PrSeF (P4/nmm)

PrSeF was derived from PrSF (P4/nmm) by replacing S by Se.

The geometry is from PBEsol (our DFT code, 420 eV cutoff) under symmetry constraints. Values from the hybrid HSE06 (our DFT code) and the machine-learned potential SevenNet-l3i5 follow a separate relaxation.

Computing times, on virtual CPUs of a shared Intel Xeon server
Method | k-points | One run
PBEsol (our DFT code) | 7×7×4 | 2.1 min on 2 CPUs
mBEEF (VASP) | 7×7×4 | not given
r2SCAN (VASP) | 7×7×4 | not given
HSE06 (our DFT code) | 7×7×4 | 2.8 min on 16 CPUs
SevenNet-l3i5 | n/a | under 1 s on 1 CPU
One run is the wall time to compute the 6-atom cell from scratch, at fixed geometry with those k-points, plus any analysis of its bands, orbitals and charges, which differs between methods.

PBEsol: Without U the 4f levels lie too near the Fermi level. HSE06: An open 4f shell can settle in one of several states, which need not be the lowest. Bulk PrSeF was computed with parallel spins. At its relaxed geometry under PBEsol, the lower of two antiparallel starts ends within 15 meV per magnetic atom, so the true order is left open.

The crystal is tetragonal (P4/nmm). Its primitive cell in POSCAR format:
PrSeF
1.0
3.9869 0 0
0 3.9869 0
0 0 7.1149
F Se Pr
2 2 2
Direct
0 0 0
0.5 0.5 0
0.5 0 0.6446
0 0.5 0.3554
0.5 0 0.2178
0 0.5 0.7822

At 0 K, PBEsol finds no imaginary vibration at the zone centre.

Method | Band gap (eV) | Formation energy (eV/atom) | Spin moment per atom (μB) | Volume per atom (Å³)
PBEsol | 0.00 | −2.835 | 0.67 | 18.85
HSE06 | 1.71 | n/a | 0.67 | 19.60
SevenNet-l3i5 | n/a | −2.911 | n/a | 20.24

It has no band gap in PBEsol. r2SCAN in our DFT code has no result, as its relaxation didn't settle in 14 steps.

The measured lattice constant a is 4.0531 Å (Grossholz, 2003; one of 2 reports), while PBEsol gives 3.987 Å. The measured lattice constant c is 7.1298 Å (Unnamed author, Univ. Stuttgart dissertation, ch. 3.5, n.d.; one of 2 reports), while PBEsol gives 7.115 Å. The measured volume per atom is 19.52 Å³ (Grossholz, 2003), while PBEsol gives 18.85 Å³.